Relaxed structures: HfSn2S4Se2

Sheets with different numbers of (001) layers were taken from layered HfSn2S4Se2, stacked as in the bulk. Indices refer to the conventional cell of the ordered crystal (C2/m). Each sheet stands free in vacuum, and its atoms and in-plane lattice relaxed.

HfSn2S4Se2 (C2/m), relaxed in r2SCAN+D3(BJ) (our DFT code):
{"group": "C2/m", "cell": {"a": 19.218, "b": 3.699, "c": 6.083, "beta": 91.33}, "sites": [["Hf", "2b", 0, 0.5, 0], ["S", "4i", 0.1104, 0.5, 0.769], ["S", "4i", 0.2253, 0.5, 0.2406], ["Se", "4i", 0.0556, 0, 0.2671], ["Sn", "4i", 0.1674, 0, 0.0059]]}

HfSn2S4Se2 (C2/m), relaxed in rVV10 (our DFT code):
{"group": "C2/m", "cell": {"a": 19.58, "b": 3.773, "c": 6.008, "beta": 91.65}, "sites": [["Hf", "2b", 0, 0.5, 0], ["S", "4i", 0.1092, 0.5, 0.7638], ["S", "4i", 0.2262, 0.5, 0.2498], ["Se", "4i", 0.0549, 0, 0.2759], ["Sn", "4i", 0.1672, 0, 0.0079]]}

HfSn2S4Se2 (C2/m), relaxed in BEEF-vdW (VASP):
{"group": "C2/m", "cell": {"a": 19.481, "b": 3.754, "c": 6.518, "beta": 91.16}, "sites": [["Hf", "2b", 0, 0.5, 0], ["S", "4i", 0.1096, 0.5, 0.7834], ["S", "4i", 0.2254, 0.5, 0.2272], ["Se", "4i", 0.0543, 0, 0.2527], ["Sn", "4i", 0.167, 0, 0.0066]]}

A sheet of HfSn2S4Se2 (C2/m), 1 layer, relaxed in r2SCAN+D3(BJ) (our DFT code):
9
Lattice="9.7885 0.0007 0 -0.7008 3.6364 0 0 0 16.3148" pbc="T T F"
Se 8.077 3.442 6.528
S 5.217 1.005 6.698
S 1.763 2.225 6.751
Sn 5.932 3.029 8.121
Sn 3.155 0.608 8.194
Hf -0.35 1.818 8.157
S 7.325 1.412 9.564
S 3.871 2.632 9.617
Se 1.01 0.195 9.786

A sheet of HfSn2S4Se2 (C2/m), 1 layer, relaxed in rVV10 (our DFT code):
9
Lattice="9.9424 -0.0024 0 -0.713 3.6996 0 0 0 16.3148" pbc="T T F"
Se 8.225 3.504 6.495
S 5.293 1.02 6.666
S 1.771 2.26 6.732
Sn 6.031 3.081 8.112
Sn 3.199 0.616 8.203
Hf -0.356 1.85 8.157
S 7.458 1.437 9.583
S 3.937 2.677 9.649
Se 1.005 0.194 9.819

A sheet of HfSn2S4Se2 (C2/m), 1 layer, relaxed in BEEF-vdW (VASP):
9
Lattice="9.9075 -0.0013 0 -0.7101 3.6846 0 0 0 16.3148" pbc="T T F"
Se 8.195 3.49 6.507
S 5.276 1.017 6.68
S 1.766 2.251 6.745
Sn 6.011 3.069 8.113
Sn 3.186 0.614 8.201
Hf -0.355 1.842 8.157
S 7.432 1.432 9.57
S 3.922 2.666 9.634
Se 1.002 0.193 9.807

A sheet of HfSn2S4Se2 (C2/m), 2 layers, relaxed in r2SCAN+D3(BJ) (our DFT code):
18
Lattice="9.787 0.0007 0 -0.7007 3.6358 0 0 0 22.3236" pbc="T T F"
Se 8.056 3.438 6.483
S 5.199 1.002 6.658
S 1.747 2.222 6.709
Hf 9.418 1.815 8.11
Sn 5.913 3.025 8.081
Sn 3.141 0.605 8.153
S 7.306 1.408 9.521
S 3.852 2.628 9.58
Se 0.992 0.191 9.736
Se 7.928 3.413 12.587
S 5.068 0.977 12.744
S 1.614 2.196 12.803
Sn 3.007 0.58 14.243
Hf 9.289 1.79 14.214
Sn 5.78 2.999 14.17
S 7.173 1.382 15.614
S 3.721 2.603 15.666
Se 0.864 0.166 15.841

A sheet of HfSn2S4Se2 (C2/m), 2 layers, relaxed in rVV10 (our DFT code):
18
Lattice="9.957 -0.0015 0 -0.7137 3.7033 0 0 0 22.3236" pbc="T T F"
Se 8.204 3.502 6.476
S 5.28 1.018 6.684
S 1.771 2.262 6.73
Hf 9.587 1.848 8.111
Sn 6.018 3.08 8.132
Sn 3.187 0.614 8.219
S 7.465 1.439 9.578
S 3.92 2.676 9.672
Se 0.977 0.188 9.794
Se 8.097 3.481 12.53
S 5.154 0.993 12.651
S 1.61 2.231 12.745
Sn 5.887 3.055 14.104
Sn 3.057 0.589 14.191
Hf 9.444 1.82 14.213
S 7.304 1.408 15.594
S 3.794 2.652 15.64
Se 0.87 0.168 15.848

A sheet of HfSn2S4Se2 (C2/m), 2 layers, relaxed in BEEF-vdW (VASP):
18
Lattice="9.9119 -0.0013 0 -0.7104 3.6862 0 0 0 22.3236" pbc="T T F"
Se 8.186 3.489 6.239
S 5.268 1.015 6.419
S 1.76 2.251 6.482
Sn 3.181 0.613 7.941
Hf 9.547 1.84 7.886
Sn 6.004 3.069 7.852
S 7.427 1.431 9.305
S 3.914 2.666 9.377
Se 0.992 0.191 9.536
Se 8.042 3.461 12.788
S 5.119 0.987 12.947
S 1.606 2.221 13.018
Hf 9.398 1.811 14.438
Sn 5.853 3.039 14.383
Sn 3.029 0.584 14.472
S 7.273 1.402 15.842
S 3.765 2.637 15.904
Se 0.847 0.163 16.085

A sheet of HfSn2S4Se2 (C2/m), 3 layers, relaxed in r2SCAN+D3(BJ) (our DFT code):
27
Lattice="9.786 0.0009 0 -0.7006 3.6351 0 0 0 28.3325" pbc="T T F"
Se 8.041 3.435 6.444
S 5.183 0.999 6.619
S 1.732 2.219 6.671
Sn 5.897 3.022 8.042
Sn 3.125 0.602 8.115
Hf 9.402 1.812 8.072
S 7.29 1.405 9.483
S 3.837 2.624 9.541
Se 0.978 0.188 9.698
Se 7.907 3.409 12.542
S 5.05 0.973 12.704
S 1.599 2.193 12.762
Sn 5.761 2.995 14.131
Sn 2.992 0.577 14.202
Hf 9.27 1.786 14.166
S 7.154 1.379 15.571
S 3.703 2.599 15.629
Se 0.846 0.163 15.79
Se 7.775 3.384 18.635
S 4.916 0.947 18.792
S 1.463 2.167 18.85
Sn 5.628 2.97 20.218
Sn 2.855 0.55 20.29
Hf 9.137 1.761 20.261
S 7.021 1.353 21.662
S 3.57 2.573 21.714
Se 0.712 0.137 21.888

A sheet of HfSn2S4Se2 (C2/m), 3 layers, relaxed in rVV10 (our DFT code):
27
Lattice="9.9622 -0.0015 0 -0.7141 3.7052 0 0 0 28.3325" pbc="T T F"
Se 8.198 3.501 6.482
S 5.272 1.016 6.697
S 1.766 2.262 6.739
Hf 9.585 1.847 8.111
Sn 6.011 3.08 8.144
Sn 3.18 0.613 8.234
S 7.462 1.438 9.585
S 3.914 2.676 9.687
Se 0.967 0.186 9.799
Se 8.069 3.476 12.51
S 5.137 0.99 12.668
S 1.607 2.231 12.742
Sn 5.867 3.052 14.125
Sn 3.042 0.586 14.207
Hf 9.436 1.818 14.166
S 7.302 1.407 15.59
S 3.772 2.648 15.665
Se 0.841 0.162 15.822
Se 7.943 3.452 18.533
S 4.996 0.963 18.646
S 1.447 2.2 18.748
Sn 5.73 3.026 20.099
Sn 2.899 0.559 20.188
Hf 9.286 1.79 20.222
S 7.144 1.377 21.593
S 3.637 2.622 21.636
Se 0.712 0.137 21.851

A sheet of HfSn2S4Se2 (C2/m), 3 layers, relaxed in BEEF-vdW (VASP):
27
Lattice="9.9129 -0.0014 0 -0.7105 3.6867 0 0 0 28.3325" pbc="T T F"
Se 8.187 3.49 5.97
S 5.269 1.015 6.149
S 1.76 2.251 6.212
Hf 9.548 1.84 7.617
Sn 6.005 3.069 7.581
Sn 3.181 0.613 7.67
S 7.427 1.431 9.035
S 3.914 2.666 9.106
Se 0.992 0.191 9.267
Se 8.029 3.459 12.519
S 5.111 0.985 12.686
S 1.6 2.22 12.754
Sn 5.843 3.038 14.122
Sn 3.022 0.582 14.21
Hf 9.389 1.809 14.166
S 7.265 1.4 15.578
S 3.755 2.635 15.647
Se 0.836 0.161 15.813
Se 7.873 3.429 19.066
S 4.951 0.954 19.226
S 1.439 2.189 19.297
Hf 9.23 1.779 20.715
Sn 5.685 3.007 20.662
Sn 2.861 0.551 20.751
S 7.106 1.369 22.12
S 3.597 2.605 22.184
Se 0.678 0.131 22.363
